Relaxed structures: Sc3In2Ga3

The amount of Cd in Sc3In2Ga3 was varied, by putting it in place of one In atom (site 2 of 2) in cells of 24 and 16 atoms. In each cell the atoms and the lattice relaxed.

Cd substituting for In (site 2 of 2) in Sc3In2Ga3 (P-6m2), 25% Cd, relaxed in LDA (GPAW):
{"group": "P-6m2", "cell": {"a": 6.286, "c": 9.169}, "sites": [["Cd", "1a", 0, 0, 0], ["Ga", "3j", 0.5175, 0.035, 0], ["Ga", "3k", 0.5178, 0.0356, 0.5], ["In", "1b", 0, 0, 0.5], ["In", "2h", "1/3", "2/3", 0.2507], ["Sc", "6n", 0.3381, 0.169, 0.2499]]}
